Relaxed structures: ZrGeSi2O8

Hydrostatic pressure was applied to ZrGeSi2O8. The atoms and the lattice relaxed at each pressure.

ZrGeSi2O8 (C2/m), relaxed in MS2 (VASP):
{"group": "C2/m", "cell": {"a": 8.797, "b": 5.806, "c": 4.433, "beta": 91.59}, "sites": [["Ge", "2c", 0, 0, 0.5], ["O", "4i", 0.1584, 0.5, 0.1558], ["O", "4i", 0.1596, 0, 0.2044], ["O", "8j", 0.1068, 0.2327, 0.7156], ["Si", "4e", 0.25, 0.25, 0], ["Zr", "2d", 0, 0.5, 0.5]]}

ZrGeSi2O8 (C2/m), at 2 GPa, relaxed in r2SCAN (VASP):
{"group": "C2/m", "cell": {"a": 8.745, "b": 5.797, "c": 4.413, "beta": 91.78}, "sites": [["Ge", "2c", 0, 0, 0.5], ["O", "4i", 0.1576, 0.5, 0.1546], ["O", "4i", 0.1596, 0, 0.2067], ["O", "8j", 0.1063, 0.2303, 0.7151], ["Si", "4e", 0.25, 0.25, 0], ["Zr", "2d", 0, 0.5, 0.5]]}

ZrGeSi2O8 (C2/m), at 2 GPa, relaxed in PBEsol (GPAW):
{"group": "C2/m", "cell": {"a": 8.781, "b": 5.801, "c": 4.426, "beta": 91.48}, "sites": [["Ge", "2c", 0, 0, 0.5], ["O", "4i", 0.1575, 0.5, 0.1575], ["O", "4i", 0.1594, 0, 0.2052], ["O", "8j", 0.1058, 0.2329, 0.7139], ["Si", "4e", 0.25, 0.25, 0], ["Zr", "2d", 0, 0.5, 0.5]]}

ZrGeSi2O8 (C2/m), at 2 GPa, relaxed in MS2 (VASP):
{"group": "C2/m", "cell": {"a": 8.77, "b": 5.796, "c": 4.421, "beta": 91.58}, "sites": [["Ge", "2c", 0, 0, 0.5], ["O", "4i", 0.1582, 0.5, 0.1557], ["O", "4i", 0.1597, 0, 0.2048], ["O", "8j", 0.1068, 0.2325, 0.7158], ["Si", "4e", 0.25, 0.25, 0], ["Zr", "2d", 0, 0.5, 0.5]]}

ZrGeSi2O8 (C2/m), at 4 GPa, relaxed in r2SCAN (VASP):
{"group": "C2/m", "cell": {"a": 8.719, "b": 5.788, "c": 4.402, "beta": 91.77}, "sites": [["Ge", "2c", 0, 0, 0.5], ["O", "4i", 0.1575, 0.5, 0.1545], ["O", "4i", 0.1597, 0, 0.2071], ["O", "8j", 0.1063, 0.2301, 0.7153], ["Si", "4e", 0.25, 0.25, 0], ["Zr", "2d", 0, 0.5, 0.5]]}

ZrGeSi2O8 (C2/m), at 4 GPa, relaxed in PBEsol (GPAW):
{"group": "C2/m", "cell": {"a": 8.754, "b": 5.791, "c": 4.414, "beta": 91.47}, "sites": [["Ge", "2c", 0, 0, 0.5], ["O", "4i", 0.1573, 0.5, 0.1574], ["O", "4i", 0.1594, 0, 0.2056], ["O", "8j", 0.1059, 0.2327, 0.714], ["Si", "4e", 0.25, 0.25, 0], ["Zr", "2d", 0, 0.5, 0.5]]}

ZrGeSi2O8 (C2/m), at 4 GPa, relaxed in MS2 (VASP):
{"group": "C2/m", "cell": {"a": 8.745, "b": 5.786, "c": 4.409, "beta": 91.56}, "sites": [["Ge", "2c", 0, 0, 0.5], ["O", "4i", 0.1581, 0.5, 0.1557], ["O", "4i", 0.1597, 0, 0.2052], ["O", "8j", 0.1068, 0.2324, 0.7161], ["Si", "4e", 0.25, 0.25, 0], ["Zr", "2d", 0, 0.5, 0.5]]}

ZrGeSi2O8 (C2/m), at 6 GPa, relaxed in r2SCAN (VASP):
{"group": "C2/m", "cell": {"a": 8.694, "b": 5.779, "c": 4.391, "beta": 91.76}, "sites": [["Ge", "2c", 0, 0, 0.5], ["O", "4i", 0.1573, 0.5, 0.1544], ["O", "4i", 0.1597, 0, 0.2074], ["O", "8j", 0.1063, 0.23, 0.7156], ["Si", "4e", 0.25, 0.25, 0], ["Zr", "2d", 0, 0.5, 0.5]]}

ZrGeSi2O8 (C2/m), at 6 GPa, relaxed in PBEsol (GPAW):
{"group": "C2/m", "cell": {"a": 8.728, "b": 5.782, "c": 4.402, "beta": 91.46}, "sites": [["Ge", "2c", 0, 0, 0.5], ["O", "4i", 0.1571, 0.5, 0.1573], ["O", "4i", 0.1595, 0, 0.2059], ["O", "8j", 0.1059, 0.2325, 0.7143], ["Si", "4e", 0.25, 0.25, 0], ["Zr", "2d", 0, 0.5, 0.5]]}

ZrGeSi2O8 (C2/m), at 6 GPa, relaxed in MS2 (VASP):
{"group": "C2/m", "cell": {"a": 8.72, "b": 5.777, "c": 4.398, "beta": 91.55}, "sites": [["Ge", "2c", 0, 0, 0.5], ["O", "4i", 0.1579, 0.5, 0.1556], ["O", "4i", 0.1598, 0, 0.2056], ["O", "8j", 0.1068, 0.2322, 0.7163], ["Si", "4e", 0.25, 0.25, 0], ["Zr", "2d", 0, 0.5, 0.5]]}

ZrGeSi2O8 (C2/m), at 8 GPa, relaxed in r2SCAN (VASP):
{"group": "C2/m", "cell": {"a": 8.67, "b": 5.77, "c": 4.381, "beta": 91.75}, "sites": [["Ge", "2c", 0, 0, 0.5], ["O", "4i", 0.1571, 0.5, 0.1543], ["O", "4i", 0.1598, 0, 0.2078], ["O", "8j", 0.1063, 0.2298, 0.7158], ["Si", "4e", 0.25, 0.25, 0], ["Zr", "2d", 0, 0.5, 0.5]]}

ZrGeSi2O8 (C2/m), at 8 GPa, relaxed in PBEsol (GPAW):
{"group": "C2/m", "cell": {"a": 8.703, "b": 5.773, "c": 4.391, "beta": 91.45}, "sites": [["Ge", "2c", 0, 0, 0.5], ["O", "4i", 0.1569, 0.5, 0.1572], ["O", "4i", 0.1595, 0, 0.2063], ["O", "8j", 0.106, 0.2323, 0.7145], ["Si", "4e", 0.25, 0.25, 0], ["Zr", "2d", 0, 0.5, 0.5]]}

ZrGeSi2O8 (C2/m), at 8 GPa, relaxed in MS2 (VASP):
{"group": "C2/m", "cell": {"a": 8.696, "b": 5.768, "c": 4.387, "beta": 91.54}, "sites": [["Ge", "2c", 0, 0, 0.5], ["O", "4i", 0.1578, 0.5, 0.1556], ["O", "4i", 0.1598, 0, 0.2059], ["O", "8j", 0.1068, 0.232, 0.7166], ["Si", "4e", 0.25, 0.25, 0], ["Zr", "2d", 0, 0.5, 0.5]]}
